Relaxed structures: TiN

In TiN, one Ti atom in 16 was replaced by Nb or In. All runs used one cell of 32 atoms, in which the atoms and the lattice relaxed.

In substituting for Ti in TiN (Fm-3m), 1 in 16, relaxed in PBE (Quantum ESPRESSO):
{"group": "Im-3m", "cell": {"a": 8.565}, "sites": [["In", "2a", 0, 0, 0], ["N", "8c", 0.25, 0.25, 0.25], ["N", "12d", 0, 0.25, 0.5], ["N", "12e", 0, 0, 0.2583], ["Ti", "6b", 0, 0, 0.5], ["Ti", "24h", 0, 0.2556, 0.2556]]}
